Computed properties of C12H10Cl2CdN2O4 (P-1)

This crystal was modelled from C12H10Cl2HgN2O4 (P-1) by replacing Hg by Cd.

The geometry is from r2SCAN+D3(BJ) (our DFT code, 500 eV cutoff) under symmetry constraints. Values from the hybrid HSE06+D3(BJ) (our DFT code) and rVV10 (our DFT code) follow a separate relaxation.

Computing times, on virtual CPUs of a shared AMD EPYC server
Method | k-points | One run
r2SCAN+D3(BJ) (our DFT code) | 6×4×2 | 74 s on 1 CPU
r2SCAN+D3(BJ) (VASP) | 6×4×2 | not given
rVV10 (our DFT code) | 6×4×2 | 62 s on 1 CPU
SCAN+rVV10 (VASP) | 6×4×2 | not given
r2SCAN (our DFT code) | 6×4×2 | 49 s on 1 CPU
DD-r2SCANH (VASP) | 4×2×1 | not given
HSE06+D3(BJ) (our DFT code) | 5×3×2 | 90 s on 2 CPUs
One run is the wall time to compute the 31-atom cell from scratch, at fixed geometry with those k-points, plus any analysis of its bands, orbitals and charges, which differs between methods. One run of DD-r2SCANH (VASP) leaves out the run for its permittivity. Semilocal runs correct the energies, forces and stresses of HSE06+D3(BJ) (our DFT code) for a coarse k-mesh, and a single run's time leaves them out.

The formation energy's elemental references include diamond-cubic C. HSE06+D3(BJ) (our DFT code): In tests on layered crystals, this functional made a layer's own lattice about 1% too small, and put the layers about 3% too close. The HSE06+D3(BJ) k-mesh is coarse, which can put its gap about 0.05 eV off.

The crystal is triclinic, P-1 (No. 2), with a = 3.706 Å, b = 6.527 Å, c = 14.222 Å, α = 98.4°, β = 94.8°, γ = 95.6°. Its sites are H 2i (0.368, 0.469, 0.6020), 2i (0.631, 0.323, 0.2374), 2i (0.427, 0.478, 0.0932), 2i (0.243, 0.022, 0.2850), 2i (0.890, 0.150, 0.0356); C 2i (0.542, 0.592, 0.3343), 2i (0.542, 0.477, 0.2441), 2i (0.430, 0.562, 0.1647), 2i (0.319, 0.762, 0.1786), 2i (0.187, 0.867, 0.0997), 2i (0.328, 0.867, 0.2714); N 2i (0.561, 0.216, 0.6526); O 2i (0.054, 0.034, 0.1146), 2i (0.219, 0.769, 0.0136); Cl 2i (0.021, 0.226, 0.4358); Cd 1f (1/2, 0, 1/2).

At 0 K, rVV10 finds no imaginary vibration at the zone centre.

Property | r2SCAN+D3(BJ) | HSE06+D3(BJ) | rVV10
Band gap (eV) | 2.84 | 3.87 | 2.34
Formation energy (eV/atom) | −0.463 | −0.424 | −0.475
Volume per atom (Å³) | 10.87 | 11.03 | 10.95
Bulk modulus (GPa) | n/a | n/a | 20

In r2SCAN+D3(BJ) the gap is nearly direct; the valence edge is mainly Cl p; the conduction edge is mainly C p. The hybrid DD-r2SCANH in the program VASP disagrees on the band gap, giving 5.53 eV.